Relaxed structures: VWRh6

In VWRh6, every W atom was replaced by Ti, Nb or Ta. Each began in the structure of VWRh6, and the atoms and the lattice relaxed within its symmetry.

VWRh6 (P4/mmm), relaxed in PBEsol (our DFT code):
{"group": "P4/mmm", "cell": {"a": 5.355, "c": 3.788}, "sites": [["Rh", "2f", 0, 0.5, 0], ["Rh", "4k", 0.2484, 0.2484, 0.5], ["V", "1a", 0, 0, 0], ["W", "1c", 0.5, 0.5, 0]]}

VWRh6 (P4/mmm), relaxed in optB86b-vdW (VASP):
{"group": "P4/mmm", "cell": {"a": 5.383, "c": 3.809}, "sites": [["Rh", "2f", 0, 0.5, 0], ["Rh", "4k", 0.2486, 0.2486, 0.5], ["V", "1a", 0, 0, 0], ["W", "1c", 0.5, 0.5, 0]]}

VWRh6 (P4/mmm), relaxed in r2SCAN+SOC (our DFT code):
{"group": "P4/mmm", "cell": {"a": 5.381, "c": 3.806}, "sites": [["Rh", "2f", 0, 0.5, 0], ["Rh", "4k", 0.2487, 0.2487, 0.5], ["V", "1a", 0, 0, 0], ["W", "1c", 0.5, 0.5, 0]]}

VWRh6 (P4/mmm), relaxed in HSE06 (our DFT code):
{"group": "P4/mmm", "cell": {"a": 5.354, "c": 3.782}, "sites": [["Rh", "2f", 0, 0.5, 0], ["Rh", "4k", 0.2488, 0.2488, 0.5], ["V", "1a", 0, 0, 0], ["W", "1c", 0.5, 0.5, 0]]}

VWRh6 (P4/mmm), relaxed in HSEsol (our DFT code):
{"group": "P4/mmm", "cell": {"a": 5.317, "c": 3.755}, "sites": [["Rh", "2f", 0, 0.5, 0], ["Rh", "4k", 0.2485, 0.2485, 0.5], ["V", "1a", 0, 0, 0], ["W", "1c", 0.5, 0.5, 0]]}

VWRh6 (P4/mmm), relaxed in LDA (SIESTA):
{"group": "P4/mmm", "cell": {"a": 5.331, "c": 3.768}, "sites": [["Rh", "2f", 0, 0.5, 0], ["Rh", "4k", 0.2482, 0.2482, 0.5], ["V", "1a", 0, 0, 0], ["W", "1c", 0.5, 0.5, 0]]}

VTiRh6 (P4/mmm), relaxed in PBEsol (our DFT code):
{"group": "P4/mmm", "cell": {"a": 5.341, "c": 3.777}, "sites": [["Rh", "2f", 0, 0.5, 0], ["Rh", "4k", 0.2467, 0.2467, 0.5], ["Ti", "1c", 0.5, 0.5, 0], ["V", "1a", 0, 0, 0]]}

VTiRh6 (P4/mmm), relaxed in optB86b-vdW (VASP):
{"group": "P4/mmm", "cell": {"a": 5.371, "c": 3.799}, "sites": [["Rh", "2f", 0, 0.5, 0], ["Rh", "4k", 0.2468, 0.2468, 0.5], ["Ti", "1c", 0.5, 0.5, 0], ["V", "1a", 0, 0, 0]]}

VTiRh6 (P4/mmm), relaxed in r2SCAN+SOC (our DFT code):
{"group": "P4/mmm", "cell": {"a": 5.369, "c": 3.798}, "sites": [["Rh", "2f", 0, 0.5, 0], ["Rh", "4k", 0.2466, 0.2466, 0.5], ["Ti", "1c", 0.5, 0.5, 0], ["V", "1a", 0, 0, 0]]}

VTiRh6 (P4/mmm), relaxed in HSE06 (our DFT code):
{"group": "P4/mmm", "cell": {"a": 5.344, "c": 3.772}, "sites": [["Rh", "2f", 0, 0.5, 0], ["Rh", "4k", 0.2465, 0.2465, 0.5], ["Ti", "1c", 0.5, 0.5, 0], ["V", "1a", 0, 0, 0]]}

VTiRh6 (P4/mmm), relaxed in HSEsol (our DFT code):
{"group": "P4/mmm", "cell": {"a": 5.304, "c": 3.744}, "sites": [["Rh", "2f", 0, 0.5, 0], ["Rh", "4k", 0.2465, 0.2465, 0.5], ["Ti", "1c", 0.5, 0.5, 0], ["V", "1a", 0, 0, 0]]}

VNbRh6 (P4/mmm), relaxed in PBEsol (our DFT code):
{"group": "P4/mmm", "cell": {"a": 5.382, "c": 3.796}, "sites": [["Nb", "1c", 0.5, 0.5, 0], ["Rh", "2f", 0, 0.5, 0], ["Rh", "4k", 0.2452, 0.2452, 0.5], ["V", "1a", 0, 0, 0]]}

VNbRh6 (P4/mmm), relaxed in optB86b-vdW (VASP):
{"group": "P4/mmm", "cell": {"a": 5.419, "c": 3.82}, "sites": [["Nb", "1c", 0.5, 0.5, 0], ["Rh", "2f", 0, 0.5, 0], ["Rh", "4k", 0.2446, 0.2446, 0.5], ["V", "1a", 0, 0, 0]]}

VNbRh6 (P4/mmm), relaxed in r2SCAN+SOC (our DFT code):
{"group": "P4/mmm", "cell": {"a": 5.411, "c": 3.816}, "sites": [["Nb", "1c", 0.5, 0.5, 0], ["Rh", "2f", 0, 0.5, 0], ["Rh", "4k", 0.245, 0.245, 0.5], ["V", "1a", 0, 0, 0]]}

VNbRh6 (P4/mmm), relaxed in HSE06 (our DFT code):
{"group": "P4/mmm", "cell": {"a": 5.377, "c": 3.797}, "sites": [["Nb", "1c", 0.5, 0.5, 0], ["Rh", "2f", 0, 0.5, 0], ["Rh", "4k", 0.2451, 0.2451, 0.5], ["V", "1a", 0, 0, 0]]}

VNbRh6 (P4/mmm), relaxed in HSEsol (our DFT code):
{"group": "P4/mmm", "cell": {"a": 5.34, "c": 3.769}, "sites": [["Nb", "1c", 0.5, 0.5, 0], ["Rh", "2f", 0, 0.5, 0], ["Rh", "4k", 0.245, 0.245, 0.5], ["V", "1a", 0, 0, 0]]}

VTaRh6 (P4/mmm), relaxed in optB86b-vdW (VASP):
{"group": "P4/mmm", "cell": {"a": 5.415, "c": 3.818}, "sites": [["Rh", "2f", 0, 0.5, 0], ["Rh", "4k", 0.2452, 0.2452, 0.5], ["Ta", "1c", 0.5, 0.5, 0], ["V", "1a", 0, 0, 0]]}

VTaRh6 (P4/mmm), relaxed in r2SCAN+SOC (our DFT code):
{"group": "P4/mmm", "cell": {"a": 5.409, "c": 3.815}, "sites": [["Rh", "2f", 0, 0.5, 0], ["Rh", "4k", 0.2454, 0.2454, 0.5], ["Ta", "1c", 0.5, 0.5, 0], ["V", "1a", 0, 0, 0]]}

VTaRh6 (P4/mmm), relaxed in HSEsol (our DFT code):
{"group": "P4/mmm", "cell": {"a": 5.342, "c": 3.771}, "sites": [["Rh", "2f", 0, 0.5, 0], ["Rh", "4k", 0.2451, 0.2451, 0.5], ["Ta", "1c", 0.5, 0.5, 0], ["V", "1a", 0, 0, 0]]}

VTaRh6 (P4/mmm), relaxed in LDA (SIESTA):
{"group": "P4/mmm", "cell": {"a": 5.354, "c": 3.775}, "sites": [["Rh", "2f", 0, 0.5, 0], ["Rh", "4k", 0.2455, 0.2455, 0.5], ["Ta", "1c", 0.5, 0.5, 0], ["V", "1a", 0, 0, 0]]}
